Crystal record: TiRhCuPb (F-43m)

This crystal was modelled from TiRhCuSn (F-43m) by replacing Sn by Pb.

Structure relaxed by r2SCAN in our DFT code. Also run on that structure: RPA@r2SCAN (VASP). Relaxed separately: the machine-learned potential MACE-MPA-0 and revTPSS (VASP).

Computing times, on virtual CPUs of a shared AMD EPYC server
Method | k-points | One run
r2SCAN (our DFT code) | 10×10×10 | 31 s on 1 CPU
r2SCAN (VASP) | 10×10×10 | not given
revTPSS (VASP) | 10×10×10 | not given
TPSSh (VASP) | 4×4×4 | not given
HSE06 (our DFT code) | 10×10×10 | 66 s on 6 CPUs
RPA@r2SCAN (VASP) | n/a | not given
MACE-MPA-0 | n/a | under 1 s on 1 CPU
PBEsol+DMFT (w2dynamics) | 16×16×16 | not given
One run is the wall time to compute the 4-atom cell from scratch, at fixed geometry with those k-points, plus any analysis of its bands, orbitals and charges, which differs between methods. Semilocal runs correct the energies, forces and stresses of TPSSh (VASP) for a coarse k-mesh, and a single run's time leaves them out. The RPA's time for a cell covers about twenty starts of its program, on the primitive cell and several k-meshes, which count as one run. DMFT's k-points and times are for primitive cells, which can have fewer atoms, and one run covers its bands and all the iterations of its loop.

A machine-learned potential finds that this structure, once disturbed, distorts and gains at least 19 meV per atom. The RPA's numerical error is about 5 meV per atom in a crystal with a clear gap and 15 in one without, or at times three times that, so it doesn't resolve smaller differences.

Method | Formation energy (eV/atom) | Volume per atom (Å³) | Highest TO phonon at Γ (cm⁻¹)
r2SCAN | −0.196 | 16.08 | 184
RPA@r2SCAN | −0.238 | n/a | n/a
MACE-MPA-0 | −0.134 | 16.58 | 154
revTPSS | −0.184 | 15.75 | n/a

It has no band gap in r2SCAN. Dynamical mean-field theory (PBEsol+DMFT in w2dynamics; U = 4.5 eV and J = 0.67 eV on Rh d; U = 3.7 eV and J = 0.57 eV on Ti d) describes the paramagnet at 600 K. Such results depend on U and J. The paramagnet is a Fermi liquid. It has a mass enhancement of 1.2 and no large unscreened d moment.

At 0 K, r2SCAN finds no imaginary vibration at the zone centre, though PBEsol in our DFT code finds it unstable against strain.

{"space_group": "F-43m (No. 216)", "abc_angstrom": [6.36, 6.36, 6.36], "angles": [90, 90, 90], "sites": [["Ti", "4a", 0, 0, 0], ["Cu", "4d", 0.25, 0.25, 0.75], ["Rh", "4c", 0.25, 0.25, 0.25], ["Pb", "4b", 0, 0, 0.5]]}